Relaxed structures: NiVO4

Biaxial strain was applied to NiVO4 in the (001) plane. Positive strain is tensile. Indices refer to the conventional cell of the ordered crystal (Imma). The atoms and the rest of the lattice relaxed, so that the only stress is the imposed one.

NiVO4 (Imma), spin-polarized, relaxed in PBEsol (Quantum ESPRESSO) (doubtful):
{"group": "Imma", "cell": {"a": 5.683, "b": 6.136, "c": 6.383}, "sites": [["Ni", "4c", 0.25, 0.25, 0.25], ["O", "8h", 0, 0.053, 0.2439], ["O", "8i", 0.2429, 0.25, 0.5541], ["V", "4e", 0, 0.25, 0.7225]]}

NiVO4 (Imma), -2.4% biaxial strain in the (001) plane, spin-polarized, relaxed in r2SCAN (VASP):
{"group": "Imma", "cell": {"a": 5.563, "b": 5.973, "c": 6.816}, "sites": [["Ni", "4c", 0.25, 0.25, 0.25], ["O", "8h", 0, 0.0519, 0.2368], ["O", "8i", 0.2417, 0.25, 0.5581], ["V", "4e", 0, 0.25, 0.7076]]}

NiVO4 (Imma), -2.4% biaxial strain in the (001) plane, spin-polarized, relaxed in PBEsol (Quantum ESPRESSO) (doubtful):
{"group": "Imma", "cell": {"a": 5.546, "b": 5.987, "c": 6.578}, "sites": [["Ni", "4c", 0.25, 0.25, 0.25], ["O", "8h", 0, 0.0531, 0.2396], ["O", "8i", 0.2433, 0.25, 0.5538], ["V", "4e", 0, 0.25, 0.7144]]}

NiVO4 (Imma), -1.2% biaxial strain in the (001) plane, spin-polarized, relaxed in r2SCAN (VASP):
{"group": "Imma", "cell": {"a": 5.632, "b": 6.046, "c": 6.757}, "sites": [["Ni", "4c", 0.25, 0.25, 0.25], ["O", "8h", 0, 0.0525, 0.2388], ["O", "8i", 0.2409, 0.25, 0.5595], ["V", "4e", 0, 0.25, 0.7098]]}

NiVO4 (Imma), -1.2% biaxial strain in the (001) plane, spin-polarized, relaxed in PBEsol (Quantum ESPRESSO) (doubtful):
{"group": "Imma", "cell": {"a": 5.614, "b": 6.061, "c": 6.479}, "sites": [["Ni", "4c", 0.25, 0.25, 0.25], ["O", "8h", 0, 0.0534, 0.2415], ["O", "8i", 0.2429, 0.25, 0.5543], ["V", "4e", 0, 0.25, 0.719]]}

NiVO4 (Imma), +1.2% biaxial strain in the (001) plane, spin-polarized, relaxed in r2SCAN (VASP):
{"group": "Imma", "cell": {"a": 5.768, "b": 6.193, "c": 6.668}, "sites": [["Ni", "4c", 0.25, 0.25, 0.25], ["O", "8h", 0, 0.0527, 0.2402], ["O", "8i", 0.2378, 0.25, 0.5609], ["V", "4e", 0, 0.25, 0.712]]}

NiVO4 (Imma), +1.2% biaxial strain in the (001) plane, spin-polarized, relaxed in PBEsol (Quantum ESPRESSO) (doubtful):
{"group": "Imma", "cell": {"a": 5.75, "b": 6.208, "c": 6.325}, "sites": [["Ni", "4c", 0.25, 0.25, 0.25], ["O", "8h", 0, 0.0525, 0.2453], ["O", "8i", 0.2423, 0.25, 0.5541], ["V", "4e", 0, 0.25, 0.723]]}

NiVO4 (Imma), +2.4% biaxial strain in the (001) plane, spin-polarized, relaxed in r2SCAN (VASP):
{"group": "Imma", "cell": {"a": 5.837, "b": 6.267, "c": 6.629}, "sites": [["Ni", "4c", 0.25, 0.25, 0.25], ["O", "8h", 0, 0.0525, 0.2402], ["O", "8i", 0.2358, 0.25, 0.5611], ["V", "4e", 0, 0.25, 0.7127]]}

NiVO4 (Imma), +2.4% biaxial strain in the (001) plane, spin-polarized, relaxed in PBEsol (Quantum ESPRESSO) (doubtful):
{"group": "Imma", "cell": {"a": 5.819, "b": 6.282, "c": 6.279}, "sites": [["Ni", "4c", 0.25, 0.25, 0.25], ["O", "8h", 0, 0.0519, 0.246], ["O", "8i", 0.2414, 0.25, 0.5542], ["V", "4e", 0, 0.25, 0.7224]]}

NiVO4 (Imma), +2.4% biaxial strain in the (001) plane, other dimensions held, spin-polarized, relaxed in r2SCAN (VASP):
{"group": "Imma", "cell": {"a": 5.837, "b": 6.267, "c": 6.712}, "sites": [["Ni", "4c", 0.25, 0.25, 0.25], ["O", "8h", 0, 0.0527, 0.2399], ["O", "8i", 0.2349, 0.25, 0.5618], ["V", "4e", 0, 0.25, 0.7115]]}

NiVO4 (Imma), +2.4% biaxial strain in the (001) plane, other dimensions held, spin-polarized, relaxed in PBEsol (Quantum ESPRESSO) (doubtful):
{"group": "Imma", "cell": {"a": 5.819, "b": 6.282, "c": 6.389}, "sites": [["Ni", "4c", 0.25, 0.25, 0.25], ["O", "8h", 0, 0.0525, 0.2452], ["O", "8i", 0.2395, 0.25, 0.555], ["V", "4e", 0, 0.25, 0.7178]]}
